Relaxed structures from a DFT study of F on Te's site in As2Te3 (C2/m)

They can include metastable forms and reference structures, such as a clean host or a free molecule. Learned potentials proposed many of the starting structures, and made any amorphous part.

A periodic cell (As20FTe29, charge +1), relaxed in r2SCAN+rVV10:
50
Lattice="-0.8559 0 9.9521 7.3066 -10.0542 0.0239 7.3066 10.0542 0.0239" pbc="T T T"
Te 5.347 -6.097 0.345
Te 5.349 6.101 0.342
Te 5.461 -2.066 0.386
Te 12.59 0.002 0.402
Te 5.463 2.068 0.386
As 10.119 -3.956 1.342
As 10.12 3.958 1.346
As 10.06 0.001 1.423
As 3.01 -2.143 1.505
As 3.015 2.141 1.508
Te 7.381 -4.083 2.715
Te 7.332 -0.002 2.694
Te 7.377 4.08 2.711
Te 7.452 -8.057 2.812
Te 7.446 8.06 2.811
Te 3.641 -3.98 3.33
Te 3.644 3.985 3.327
Te 10.821 -2.028 3.379
Te 10.815 2.031 3.384
Te 3.695 -0.001 3.483
As 8.415 -6.039 4.246
As 8.327 -2.031 4.169
As 8.32 2.026 4.169
As 8.408 6.038 4.241
As 1.208 0.001 4.278
As 5.34 -6.045 5.801
As 5.282 -1.998 5.82
As 12.658 0.001 5.802
As 5.276 2.001 5.818
As 5.337 6.049 5.799
Te 10.151 0.001 6.507
Te 10.134 -4.037 6.569
Te 2.807 -2.004 6.63
Te 2.802 2.005 6.632
Te 10.138 4.041 6.568
Te 6.302 -8.081 7.32
Te 6.297 -4.039 7.283
Te 6.348 0.002 7.282
Te 6.294 4.04 7.28
Te 6.301 8.081 7.319
As 3.542 -4.046 8.496
As 3.54 4.046 8.498
As 10.867 -1.97 8.569
As 10.868 1.969 8.57
As 3.669 0 8.66
F 1.99 0.003 9.458
Te 8.369 -6.085 9.62
Te 8.311 -2.009 9.57
Te 8.314 2.012 9.572
Te 8.371 6.084 9.619

A periodic cell (As20FTe29, charge -1), relaxed in r2SCAN+rVV10:
50
Lattice="-0.8559 0 9.9521 7.3066 -10.0542 0.0239 7.3066 10.0542 0.0239" pbc="T T T"
Te 5.591 -2.07 0.228
Te 5.479 2.033 0.348
Te 5.483 -6.127 0.419
Te 5.361 6.061 0.377
Te 12.689 0.027 0.481
As 3.048 -1.947 0.951
As 10.053 -3.938 1.383
As 10.165 0.011 1.435
As 10.253 3.993 1.488
As 3.222 2.203 1.672
Te 7.354 0.029 2.63
Te 7.464 4.061 2.588
Te 7.5 8.096 2.769
Te 7.465 -4.102 2.862
Te 7.629 -8.048 3.037
Te 3.708 -3.997 3.444
Te 10.835 -1.997 3.432
Te 3.837 4.127 3.432
Te 3.889 -0.011 3.473
Te 10.859 1.984 3.47
As 8.322 2.032 4.143
As 8.314 -2.003 4.18
As 8.466 6.049 4.162
As 1.348 -0.067 4.304
As 8.762 -6.231 4.635
As 5.062 -5.917 5.543
As 5.083 1.957 5.558
As 5.108 -1.869 5.789
As 5.273 6.077 5.809
As 12.696 0.003 5.86
Te 2.623 2.03 6.541
Te 10.19 0.012 6.611
Te 10.085 -3.964 6.667
Te 2.623 -2.109 6.738
Te 10.011 4.015 6.702
Te 6.217 -4.029 7.079
Te 6.217 3.974 7.134
Te 6.292 -7.927 7.167
Te 6.116 0.098 7.181
Te 6.325 8.043 7.376
As 10.921 2.022 8.536
As 3.781 -4.154 8.609
F 0.77 0.085 8.616
As 3.586 4.029 8.58
As 10.972 -1.962 8.668
As 2.55 -0.418 8.881
Te 8.386 -1.964 9.589
Te 8.398 2.056 9.622
Te 8.492 5.994 9.629
Te 8.403 -6.111 9.71

A periodic cell (As20FTe29, atomic moments summing to 0.6 μB), relaxed in r2SCAN+rVV10:
50
Lattice="-0.8559 0 9.9521 7.3066 -10.0542 0.0239 7.3066 10.0542 0.0239" pbc="T T T"
Te 5.614 -2.113 0.285
Te 5.402 1.968 0.316
Te 5.459 -6.146 0.406
Te 5.36 6.059 0.36
Te 12.673 0.045 0.455
As 3.064 -1.987 1.037
As 10.065 -3.95 1.376
As 10.148 0.014 1.451
As 10.216 4 1.459
As 3.17 2.197 1.67
Te 7.446 4.063 2.567
Te 7.369 0.019 2.662
Te 7.496 8.134 2.718
Te 7.469 -4.106 2.852
Te 7.602 -8.031 3.012
Te 3.654 -3.965 3.375
Te 10.87 -2.014 3.407
Te 3.829 4.123 3.414
Te 3.846 -0.017 3.485
Te 10.841 2.009 3.471
As 8.315 2.05 4.148
As 8.422 6.077 4.12
As 8.358 -2.02 4.194
As 1.32 -0.054 4.295
As 8.708 -6.16 4.553
As 5.148 -5.955 5.612
As 5.091 1.969 5.591
As 5.166 -1.889 5.813
As 12.689 -0.009 5.835
As 5.285 6.078 5.81
Te 10.187 0.006 6.598
Te 2.65 2.036 6.559
Te 10.092 -3.977 6.678
Te 10.054 4.04 6.678
Te 2.668 -2.072 6.751
Te 6.262 -4.025 7.136
Te 6.219 3.975 7.144
Te 6.293 -7.95 7.178
Te 6.161 0.091 7.19
Te 6.324 8.06 7.376
As 10.889 2.006 8.544
As 3.559 4.01 8.549
As 3.79 -4.157 8.615
As 10.959 -1.968 8.665
F 0.841 0.134 8.655
As 2.595 -0.415 8.934
Te 8.382 -1.963 9.605
Te 8.372 2.039 9.615
Te 8.492 6 9.615
Te 8.39 -6.116 9.702

A periodic cell (As20FTe29, charge +1), relaxed in r2SCAN+rVV10:
50
Lattice="-0.8559 0 9.9521 7.3066 -10.0542 0.0239 7.3066 10.0542 0.0239" pbc="T T T"
Te 5.446 -6.006 0.384
Te 5.394 -2.019 0.373
Te 12.724 -0.001 0.366
Te 5.401 2.019 0.373
Te 5.445 6.006 0.379
As 2.838 -2.066 1.26
As 2.844 2.064 1.254
As 10.184 -0.001 1.397
As 10.267 -4.025 1.521
As 10.266 4.025 1.524
Te 7.344 -8.035 2.675
Te 7.487 -4.02 2.736
Te 7.483 0.001 2.705
Te 7.483 4.012 2.731
Te 7.338 8.035 2.674
Te 3.598 -3.925 3.385
Te 10.954 -2.033 3.432
Te 10.953 2.031 3.433
Te 3.602 3.924 3.378
F 2.575 -0.006 3.72
As 8.424 -6.067 4.204
As 8.461 -1.999 4.224
As 0.831 -0.001 4.204
As 8.459 1.996 4.225
As 8.415 6.06 4.195
As 5.346 -6.022 5.772
As 5.446 -1.958 5.805
As 12.603 0.001 5.808
As 5.444 1.954 5.804
As 5.346 6.024 5.765
Te 2.952 -1.972 6.542
Te 2.95 1.971 6.535
Te 10.175 -4.07 6.622
Te 10.122 0.001 6.645
Te 10.172 4.069 6.618
Te 6.343 -8.041 7.235
Te 6.341 8.039 7.235
Te 6.352 -4.042 7.302
Te 6.35 4.04 7.296
Te 6.4 -0.002 7.383
As 3.636 -4.015 8.492
As 3.64 4.011 8.489
As 10.943 -2.018 8.619
As 3.64 -0.001 8.561
As 10.945 2.023 8.62
Te 1.071 -0.004 9.457
Te 8.389 -6.064 9.611
Te 8.387 6.064 9.612
Te 8.427 -2.044 9.667
Te 8.428 2.044 9.67

A periodic cell (As20FTe29, charge -1), relaxed in r2SCAN+rVV10:
50
Lattice="-0.8559 0 9.9521 7.3066 -10.0542 0.0239 7.3066 10.0542 0.0239" pbc="T T T"
Te 12.768 0.004 0.303
Te 5.409 -5.948 0.39
Te 5.347 1.959 0.447
Te 5.488 5.951 0.397
Te 5.385 -1.967 0.453
As 2.772 2.04 1.308
As 10.295 0.033 1.433
As 10.23 4.092 1.41
As 10.344 -4.011 1.48
As 2.86 -1.818 1.572
Te 7.274 -7.983 2.706
F 3.35 -0.421 2.74
Te 7.346 8.053 2.736
Te 7.512 -3.997 2.791
Te 7.504 3.985 2.836
Te 7.598 -0.015 2.871
Te 3.645 -3.915 3.469
Te 11.102 -2.067 3.467
Te 11.108 2.028 3.469
Te 3.634 3.884 3.455
As 8.448 -6.058 4.229
As 8.605 -2.049 4.299
As 0.53 0.048 4.35
As 8.628 2.021 4.315
As 8.461 6.057 4.253
As 12.808 0.043 5.455
As 5.187 -5.989 5.697
As 5.198 6.014 5.68
As 5.223 -1.975 5.825
As 5.262 1.939 5.819
Te 2.753 -1.978 6.649
Te 2.794 1.937 6.622
Te 10.064 -4.091 6.672
Te 9.963 -0.005 6.749
Te 10.05 4.061 6.658
Te 6.25 -8.027 7.074
Te 6.265 8.045 7.055
Te 6.276 -4.027 7.237
Te 6.296 4.018 7.228
Te 6.22 -0.027 7.391
As 10.864 -1.882 8.441
As 10.849 1.933 8.439
As 3.558 -0.016 8.571
As 3.708 4.017 8.612
As 3.61 -3.946 8.681
Te 0.995 -0.018 9.593
Te 8.415 -6.041 9.668
Te 8.442 -2.041 9.745
Te 8.415 2.026 9.747
Te 8.363 6.043 9.694

A periodic cell (As20FTe29, atomic moments summing to 0.6 μB), relaxed in r2SCAN+rVV10:
50
Lattice="-0.8559 0 9.9521 7.3066 -10.0542 0.0239 7.3066 10.0542 0.0239" pbc="T T T"
Te 12.775 0.004 0.32
Te 5.383 -5.958 0.369
Te 5.384 -1.988 0.43
Te 5.364 1.977 0.426
Te 5.466 5.962 0.385
As 2.813 2.048 1.308
As 10.172 4.121 1.4
As 10.303 -4.032 1.484
As 10.301 0.022 1.46
As 2.887 -1.816 1.571
Te 7.268 -8.021 2.717
F 3.361 -0.434 2.745
Te 7.336 8.072 2.739
Te 7.514 -3.995 2.781
Te 7.595 -0.017 2.822
Te 7.5 3.991 2.809
Te 3.619 -3.932 3.443
Te 3.611 3.888 3.429
Te 11.079 -2.067 3.451
Te 11.075 2.018 3.461
As 8.428 -6.057 4.215
As 8.437 6.054 4.239
As 8.589 -2.026 4.291
As 8.599 2.003 4.294
As 0.353 0.039 4.384
As 12.57 0.046 5.627
As 5.243 -5.967 5.729
As 5.266 5.987 5.725
As 5.311 -1.972 5.809
As 5.344 1.944 5.815
Te 10.109 -4.1 6.647
Te 2.816 -1.971 6.595
Te 2.854 1.937 6.567
Te 10.093 4.067 6.634
Te 9.973 -0.013 6.748
Te 6.265 -8.019 7.117
Te 6.28 8.043 7.096
Te 6.295 -4.005 7.276
Te 6.325 4.003 7.28
Te 6.294 -0.032 7.383
As 10.892 -1.94 8.516
As 3.562 -3.94 8.612
As 3.56 -0.012 8.583
As 10.895 2.035 8.554
As 3.677 4.015 8.573
Te 1.021 -0.02 9.566
Te 8.407 -6.052 9.656
Te 8.444 -2.036 9.718
Te 8.425 2.012 9.725
Te 8.335 6.054 9.657

A periodic cell (As20FTe29, charge +1), relaxed in r2SCAN+rVV10:
50
Lattice="-0.8559 0 9.9521 7.3066 -10.0542 0.0239 7.3066 10.0542 0.0239" pbc="T T T"
Te 5.423 2.004 0.318
Te 5.438 6.065 0.336
Te 5.399 -6.035 0.425
Te 5.362 -2.048 0.375
Te 12.708 0.051 0.45
As 10.201 -3.865 1.312
As 2.958 1.995 1.42
As 10.157 3.968 1.424
As 2.878 -2.113 1.458
As 10.18 0.068 1.458
Te 7.455 -0.035 2.721
Te 7.428 4.014 2.739
Te 7.549 -4.057 2.833
Te 7.478 8.049 2.787
Te 7.559 -8.008 2.853
Te 3.633 -4.06 3.422
Te 10.994 -1.949 3.409
Te 3.708 -0.047 3.391
Te 10.887 2.007 3.447
Te 3.835 4.094 3.486
As 8.4 1.988 4.23
As 8.517 -2.002 4.255
As 1.241 -0.006 4.272
As 8.427 6.01 4.25
As 8.58 -6.03 4.365
As 4.85 2.35 5.307
As 5.231 -2.088 5.7
As 5.345 -6.048 5.82
As 5.237 6.171 5.751
As 12.751 0.05 5.871
Te 2.763 -2.078 6.602
Te 10.258 0.03 6.623
Te 2.607 2.064 6.606
Te 10.149 3.992 6.61
Te 10.075 -3.948 6.666
F 5.884 -0.777 6.771
Te 6.187 4.023 6.973
Te 6.273 -4.025 7.274
Te 6.341 -7.991 7.395
Te 6.333 8.06 7.355
As 3.608 4.049 8.542
As 3.579 -4.057 8.595
As 10.968 -1.909 8.587
As 3.546 -0.069 8.578
As 10.917 2.033 8.618
Te 8.399 -1.948 9.602
Te 1.14 0.003 9.635
Te 8.357 2.008 9.592
Te 8.355 5.989 9.646
Te 8.42 -6.022 9.679

A periodic cell (As20FTe29, charge -1), relaxed in r2SCAN+rVV10:
50
Lattice="-0.8559 0 9.9521 7.3066 -10.0542 0.0239 7.3066 10.0542 0.0239" pbc="T T T"
Te 5.445 -2.088 0.333
Te 5.369 -6.119 0.376
Te 12.596 -0.011 0.427
Te 5.478 2.053 0.39
Te 5.389 6.064 0.406
As 10.15 -4.003 1.402
As 2.97 -2.073 1.378
As 10.037 0.007 1.441
As 10.169 4.041 1.425
As 3.037 2.004 1.46
Te 7.441 -4.149 2.685
Te 7.367 -0.024 2.739
Te 7.535 8.073 2.742
Te 7.536 -8.083 2.758
Te 7.448 4.053 2.82
Te 3.712 -4.073 3.347
Te 10.793 -2.016 3.419
Te 3.742 -0.052 3.423
Te 10.869 1.966 3.385
Te 3.695 4.037 3.431
As 8.473 -6.052 4.233
As 8.289 -2.089 4.171
As 1.266 -0.016 4.214
As 8.544 6.059 4.238
As 8.42 2.021 4.252
As 5.329 2.174 5.688
As 5.307 -6.18 5.777
As 12.573 -0.048 5.807
As 5.264 6.099 5.799
As 5.615 -2.093 5.911
Te 3.071 -2.045 6.532
Te 10.085 -4.035 6.62
Te 10.103 -0.049 6.593
Te 2.867 2.034 6.58
Te 10.113 3.982 6.554
F 6.052 0.968 6.85
Te 6.317 4.127 7.224
Te 6.268 -8.125 7.295
Te 6.318 -4.142 7.261
Te 6.29 8.06 7.302
As 3.646 -4.043 8.509
As 3.659 -0.052 8.479
As 10.859 -1.997 8.62
As 10.808 1.954 8.586
As 3.607 4.036 8.59
Te 1.269 -0.009 9.54
Te 8.403 -6.104 9.648
Te 8.315 -2.047 9.599
Te 8.285 1.999 9.579
Te 8.404 6.031 9.592

A periodic cell (As20FTe29, atomic moments summing to 0.5 μB), relaxed in r2SCAN+rVV10:
50
Lattice="-0.8559 0 9.9521 7.3066 -10.0542 0.0239 7.3066 10.0542 0.0239" pbc="T T T"
Te 5.4 -6.11 0.375
Te 5.466 -2.052 0.357
Te 12.632 -0.024 0.414
Te 5.45 2.067 0.396
Te 5.385 6.078 0.395
As 10.149 -3.996 1.393
As 2.987 -2.053 1.422
As 10.082 -0.001 1.424
As 10.19 3.998 1.412
As 2.979 2.044 1.458
Te 7.442 -4.101 2.71
Te 7.393 -0.006 2.709
Te 7.525 -8.074 2.753
Te 7.484 4.06 2.796
Te 7.561 8.044 2.758
Te 3.766 -4.097 3.366
Te 10.844 -2.015 3.409
Te 3.714 -0.012 3.422
Te 10.898 1.961 3.402
Te 3.675 4.044 3.414
As 8.463 -6.04 4.236
As 8.365 -2.039 4.183
As 1.244 -0.012 4.232
As 8.427 2.001 4.224
As 8.577 6.044 4.259
As 5.272 -2.287 5.631
As 5.338 2.125 5.72
As 5.293 -6.18 5.794
As 12.625 -0.042 5.817
As 5.305 6.078 5.791
Te 10.119 -4.029 6.592
Te 2.892 -2.055 6.601
Te 10.144 -0.027 6.583
Te 2.868 2.043 6.589
Te 10.113 3.998 6.592
F 6.033 0.885 6.856
Te 6.294 -4.114 7.183
Te 6.323 4.102 7.245
Te 6.297 -8.121 7.327
Te 6.307 8.039 7.313
As 3.633 -4.055 8.555
As 10.869 -1.996 8.596
As 3.64 0.026 8.558
As 10.855 1.951 8.589
As 3.601 4.058 8.573
Te 8.389 -6.071 9.628
Te 8.323 -2.028 9.58
Te 1.234 -0.009 9.581
Te 8.32 1.988 9.584
Te 8.414 6.034 9.628

A periodic cell (As20FTe29, charge +1), relaxed in r2SCAN+rVV10:
50
Lattice="-0.8559 0 9.9521 7.3066 -10.0542 0.0239 7.3066 10.0542 0.0239" pbc="T T T"
Te 5.426 -5.985 0.382
Te 5.395 -2.004 0.376
Te 12.723 0.015 0.364
Te 5.406 2.04 0.383
Te 5.434 6.021 0.386
As 2.831 -2.038 1.247
As 2.847 2.079 1.258
As 10.174 0.017 1.405
As 10.258 -4.023 1.533
As 10.257 4.055 1.536
Te 7.323 -8.01 2.65
Te 7.319 8.053 2.647
Te 7.465 -4.006 2.718
Te 7.487 0.017 2.733
Te 7.465 4.032 2.711
Te 3.577 -3.902 3.399
Te 10.958 -2.028 3.441
Te 10.958 2.056 3.435
Te 3.578 3.935 3.397
F 2.55 0.02 3.679
As 8.386 -6.051 4.189
As 8.463 -1.996 4.22
As 0.806 0.021 4.163
As 8.464 2.027 4.222
As 8.38 6.083 4.178
As 5.333 -6 5.754
As 5.478 -1.959 5.831
As 12.585 0.016 5.806
As 5.484 1.986 5.831
As 5.353 6.041 5.771
Te 2.968 -1.955 6.528
Te 2.977 1.99 6.527
Te 10.173 -4.06 6.606
Te 10.104 0.014 6.633
Te 10.159 4.092 6.607
Te 6.316 -8.014 7.221
Te 6.33 8.059 7.232
Te 6.374 -4.035 7.316
Te 6.38 4.059 7.319
Te 6.437 0.011 7.389
As 3.638 -3.993 8.475
As 3.654 0.02 8.547
As 3.649 4.031 8.477
As 10.931 -2.012 8.61
As 10.926 2.049 8.609
Te 1.08 0.023 9.424
Te 8.401 -6.046 9.596
Te 8.393 6.073 9.597
Te 8.419 -2.034 9.674
Te 8.414 2.065 9.675

A periodic cell (As20FTe29, atomic moments summing to 0.6 μB), relaxed in r2SCAN+rVV10:
50
Lattice="-0.8559 0 9.9521 7.3066 -10.0542 0.0239 7.3066 10.0542 0.0239" pbc="T T T"
Te 5.398 -6.007 0.378
Te 5.386 -2.013 0.361
Te 12.724 -0.015 0.354
Te 5.344 1.997 0.392
Te 5.376 5.991 0.393
As 2.863 -2.081 1.284
As 2.817 2.023 1.294
As 10.226 4.052 1.441
As 10.204 -4.028 1.492
As 10.199 0.031 1.454
Te 7.242 -8.068 2.737
Te 7.519 0.008 2.727
Te 7.263 8.044 2.733
Te 7.421 -4.01 2.759
Te 7.43 4.019 2.762
Te 3.569 -3.944 3.438
Te 3.543 3.912 3.443
Te 10.957 -2.051 3.458
Te 10.958 2.031 3.461
As 8.352 -6.059 4.217
As 8.452 -2.009 4.245
As 8.466 2.023 4.25
As 8.374 6.059 4.217
F 4.403 -0.324 4.329
As 0.362 -0.011 4.359
As 5.099 -1.657 5.412
As 12.561 0.008 5.706
As 5.283 2.045 5.747
As 5.139 6.022 5.715
As 5.31 -5.989 5.775
Te 2.77 -1.994 6.6
Te 2.795 1.974 6.565
Te 10.124 4.061 6.626
Te 10.001 -4.085 6.673
Te 9.97 -0.001 6.738
Te 6.267 -8.069 7.186
Te 6.238 0.017 7.194
Te 6.203 8.018 7.157
Te 6.278 -4.013 7.253
Te 6.224 4.057 7.27
As 3.742 -3.985 8.462
As 3.553 0.016 8.487
As 10.841 -1.95 8.561
As 10.908 2.004 8.567
As 3.588 4.032 8.559
Te 1.026 -0.033 9.496
Te 8.375 6.066 9.648
Te 8.328 -6.092 9.674
Te 8.361 -2.02 9.718
Te 8.407 2.035 9.694

A periodic cell (As20FTe29, charge -1), relaxed in r2SCAN+rVV10:
50
Lattice="-0.8559 0 9.9521 7.3066 -10.0542 0.0239 7.3066 10.0542 0.0239" pbc="T T T"
Te 5.341 2.015 0.317
Te 5.42 -6.065 0.4
Te 5.298 -1.987 0.359
Te 12.696 -0.025 0.358
Te 5.346 6.021 0.382
As 2.763 -2.103 1.291
As 10.139 -3.974 1.403
As 10.178 -0.053 1.389
As 2.882 1.892 1.547
As 10.251 3.895 1.516
F 3.509 0.491 2.637
Te 7.4 -4.038 2.712
Te 7.394 0.01 2.704
Te 7.468 3.997 2.753
Te 7.47 -8.117 2.93
Te 7.401 8.027 2.977
Te 3.662 -3.992 3.397
Te 3.636 3.995 3.404
Te 10.843 -1.989 3.451
Te 10.915 1.966 3.469
As 8.457 -6.019 4.237
As 8.342 -2.009 4.194
As 8.394 1.973 4.224
As 8.502 5.978 4.281
As 1.215 -0.083 4.508
As 13.512 -0.039 5.562
As 5.347 -6.064 5.761
As 5.153 -1.995 5.751
As 5.191 1.981 5.762
As 5.373 6.022 5.801
Te 10.287 -0.005 6.544
Te 10.175 -4.001 6.565
Te 2.657 -2.008 6.551
Te 2.699 2.013 6.55
Te 10.164 4.007 6.624
Te 6.462 -8.032 7.256
Te 6.266 -4.009 7.254
Te 6.17 -0.019 7.263
Te 6.286 3.97 7.277
Te 6.444 7.994 7.304
As 10.862 -1.889 8.4
As 10.84 1.827 8.418
As 3.464 0.025 8.529
As 3.527 4.092 8.642
As 3.641 -4.182 8.655
Te 8.284 -5.977 9.634
Te 8.382 -2.003 9.602
Te 0.971 0.008 9.628
Te 8.394 2.003 9.614
Te 8.35 5.957 9.679

A periodic cell (As20FTe29, charge -1), relaxed in r2SCAN+rVV10:
50
Lattice="-0.8559 0 9.9521 7.3066 -10.0542 0.0239 7.3066 10.0542 0.0239" pbc="T T T"
Te 5.307 -2.015 0.305
Te 5.413 -6.109 0.447
Te 12.727 -0.019 0.358
Te 5.235 1.972 0.354
Te 5.37 6.052 0.456
As 2.81 -2.218 1.313
As 10.185 -0.002 1.403
As 2.703 2.133 1.364
As 10.166 3.889 1.404
As 10.157 -3.911 1.481
Te 7.429 0.014 2.617
Te 7.349 -3.962 2.659
Te 7.377 3.966 2.668
Te 7.323 -8.075 2.955
Te 7.423 8.055 3.02
Te 3.593 -4.055 3.37
Te 10.873 2 3.442
Te 3.516 4.002 3.409
Te 10.843 -2.001 3.462
As 8.294 -5.991 4.203
As 8.305 -1.985 4.179
F 4.425 -0.36 4.198
As 8.35 1.989 4.184
As 8.404 5.931 4.232
As 1.413 -0.139 4.634
As 5.008 -1.677 5.363
As 13.64 -0.029 5.559
As 5.186 2.057 5.725
As 5.486 -6.062 5.839
As 5.353 6.041 5.804
Te 2.566 -1.966 6.435
Te 10.361 -0.023 6.487
Te 2.654 2.03 6.519
Te 10.162 -4.041 6.623
Te 10.257 3.998 6.568
Te 6.142 0.009 7.111
Te 6.526 -8.067 7.305
Te 6.255 -4.002 7.305
Te 6.238 3.998 7.299
Te 6.468 7.986 7.312
As 10.871 -1.858 8.427
As 10.925 1.818 8.382
As 3.357 0.053 8.459
As 3.809 -4.246 8.658
As 3.605 4.166 8.702
Te 8.379 -1.984 9.591
Te 0.93 -0.018 9.611
Te 8.424 1.956 9.556
Te 8.34 5.949 9.627
Te 8.292 -5.993 9.674

A periodic cell (As40FTe59, charge -1), relaxed in r2SCAN+rVV10:
100
Lattice="-14.6132 0 -0.0479 -6.4507 10.0542 -9.9761 -6.4507 -10.0542 -9.9761" pbc="T T T"
Te -14.835 0.018 -19.633
As -17.382 0.016 -18.563
Te -20.013 0.009 -17.138
Te -12.736 2.056 -17.074
Te -12.686 -2.016 -17.046
Te -16.479 -1.96 -16.601
Te -16.492 1.992 -16.595
F -23.236 -0.354 -15.819
As -18.935 -1.989 -15.616
As -18.955 2.019 -15.633
As -11.606 4.044 -15.601
As -11.517 -3.983 -15.546
As -11.778 0.018 -15.463
As -22.547 -1.685 -14.708
As -14.141 0.002 -14.521
As -15.082 -3.976 -14.386
As -22.419 2.076 -14.411
As -15.118 3.977 -14.432
Te -10.207 -6.016 -13.367
Te -10.267 -1.954 -13.408
Te -17.397 0.003 -13.388
Te -10.269 2.037 -13.352
Te -17.535 -4.001 -13.338
Te -17.544 4.008 -13.343
Te -10.284 6.063 -13.336
Te -14.033 -6.007 -12.907
Te -21.328 -4.026 -12.891
Te -21.358 0.063 -12.938
Te -21.367 4.06 -12.944
Te -14.05 6.009 -12.919
Te -13.877 -2.054 -12.811
Te -13.895 2.068 -12.832
As -16.66 -1.878 -11.562
As -16.655 1.891 -11.571
As -9.22 -4.016 -11.457
As -9.298 0.043 -11.459
As -9.333 -8.043 -11.414
As -16.52 -5.968 -11.416
As -9.374 4.06 -11.384
As -16.521 5.962 -11.42
As -9.338 8.064 -11.402
Te -19.135 -2.029 -10.369
Te -19.138 2.059 -10.36
Te -11.871 -8.027 -10.343
Te -19.121 -6.085 -10.304
Te -11.85 -4.032 -10.32
Te -11.858 0.013 -10.309
Te -11.87 4.047 -10.269
Te -19.121 6.086 -10.296
Te -11.872 8.051 -10.321
Te -15.661 -8.07 -9.722
Te -8.352 -6.015 -9.68
Te -15.602 -4.034 -9.653
Te -8.34 -1.997 -9.715
Te -15.654 0.013 -9.715
Te -8.354 2.037 -9.688
Te -15.597 4.046 -9.664
Te -8.344 6.062 -9.66
Te -15.65 8.072 -9.729
As -18.213 -8.017 -8.704
As -10.896 -2.05 -8.671
As -18.17 0.033 -8.654
As -18.186 8.002 -8.684
As -10.872 -6.049 -8.581
As -18.109 -3.97 -8.613
As -10.887 2.029 -8.589
As -18.109 3.997 -8.596
As -10.862 6.109 -8.528
Te -13.538 -6.021 -7.171
Te -6.216 0.035 -7.152
Te -13.501 6.047 -7.151
Te -6.214 -3.995 -7.146
Te -13.491 -1.986 -7.106
Te -13.469 2.013 -7.093
Te -6.166 4.055 -7.108
Te -17.294 -1.981 -6.688
Te -17.275 2.012 -6.702
Te -17.25 6.094 -6.666
Te -17.305 -6.057 -6.645
Te -9.975 -4.044 -6.636
Te -9.912 0.012 -6.618
Te -9.954 4.065 -6.63
As -5.151 -1.983 -5.655
As -12.438 -4.017 -5.647
As -12.345 0 -5.562
As -5.111 2.038 -5.629
As -12.408 4.038 -5.615
As -16.03 -3.999 -4.485
As -8.697 -2.005 -4.492
As -8.698 1.996 -4.509
As -15.915 0.008 -4.403
As -15.883 4.066 -4.398
Te -11.112 -2.025 -3.427
Te -3.767 0.013 -3.373
Te -11.104 2.039 -3.426
Te -7.591 0.004 -2.976
Te -14.885 -2.03 -2.93
Te -14.866 2.004 -2.9
As -10.179 0 -1.507
Te -12.73 -0.003 -0.446

A periodic cell (As40FTe59, atomic moments summing to 0.6 μB), relaxed in r2SCAN+rVV10:
100
Lattice="-14.6132 0 -0.0479 -6.4507 10.0542 -9.9761 -6.4507 -10.0542 -9.9761" pbc="T T T"
Te -14.799 -0.016 -19.683
As -17.329 -0.014 -18.578
F -23.962 -0.422 -17.301
Te -12.669 -1.999 -17.135
Te -19.94 -0.022 -17.073
Te -12.751 2.029 -17.15
Te -16.36 -2.023 -16.602
Te -16.377 1.987 -16.605
As -18.818 -2.012 -15.593
As -18.829 1.992 -15.587
As -11.559 3.988 -15.573
As -11.513 -3.976 -15.547
As -12.39 0.024 -15.473
As -15.111 -4.038 -14.403
As -22.335 -1.997 -14.369
As -14.963 -0.004 -14.428
As -22.354 1.955 -14.372
As -15.107 4.023 -14.408
Te -10.255 -6.018 -13.37
Te -10.179 -1.962 -13.361
Te -17.535 4.027 -13.35
Te -10.256 5.987 -13.367
Te -17.535 -4.055 -13.33
Te -17.575 -0.019 -13.306
Te -10.199 1.935 -13.348
Te -14.011 -6.055 -12.874
Te -21.318 -4.029 -12.931
Te -13.992 -2.04 -12.885
Te -14.005 2.023 -12.869
Te -21.319 3.973 -12.929
Te -13.994 6.015 -12.889
Te -21.275 -0.014 -12.788
As -16.622 -1.973 -11.456
As -16.622 1.993 -11.451
As -9.299 -8.048 -11.416
As -16.535 -6.028 -11.429
As -9.326 -3.984 -11.435
As -9.28 -0.006 -11.391
As -9.332 3.962 -11.431
As -16.632 6.04 -11.385
As -9.303 8.005 -11.43
Te -11.839 -8.064 -10.31
Te -19.111 -6.091 -10.306
Te -11.842 -4.038 -10.321
Te -19.132 -2.063 -10.3
Te -11.837 -0.019 -10.314
Te -19.141 2.029 -10.291
Te -11.845 4.003 -10.314
Te -19.148 6.055 -10.314
Te -11.835 8.023 -10.319
Te -15.642 -8.077 -9.688
Te -8.329 -6.024 -9.708
Te -15.599 -4.041 -9.685
Te -8.326 -2.038 -9.657
Te -15.635 -0.003 -9.702
Te -8.332 2.009 -9.653
Te -15.642 4.037 -9.683
Te -8.322 5.997 -9.707
Te -15.606 8.064 -9.695
As -18.196 -8.04 -8.716
As -10.849 -6.035 -8.599
As -18.103 -4.031 -8.559
As -10.865 -2.011 -8.588
As -18.171 0.014 -8.611
As -10.867 1.986 -8.578
As -18.182 4.087 -8.628
As -10.841 6.01 -8.601
As -18.075 8.259 -8.463
Te -13.473 -6.062 -7.129
Te -6.149 -4.05 -7.096
Te -13.481 -2.025 -7.137
Te -6.158 -0.005 -7.086
Te -13.483 2.001 -7.13
Te -6.15 4.062 -7.066
Te -13.465 6.031 -7.13
Te -17.233 -2.036 -6.658
Te -9.954 -0.015 -6.651
Te -17.264 -6.127 -6.629
Te -9.947 -4.041 -6.641
Te -17.233 2 -6.65
Te -9.944 4.007 -6.644
Te -17.226 6.095 -6.628
As -12.398 -4.038 -5.63
As -5.066 -2.024 -5.581
As -12.395 -0.01 -5.614
As -5.062 2.022 -5.579
As -12.393 4.011 -5.626
As -15.983 -4.068 -4.49
As -15.955 -0.011 -4.467
As -15.994 4.021 -4.502
As -8.625 -2.045 -4.411
As -8.626 1.979 -4.431
Te -11.078 -2.025 -3.395
Te -3.78 -0.02 -3.383
Te -11.061 1.994 -3.408
Te -14.877 -2.06 -2.968
Te -14.88 2.012 -2.968
Te -7.539 -0.029 -2.91
As -10.14 -0.028 -1.47
Te -12.687 -0.023 -0.411
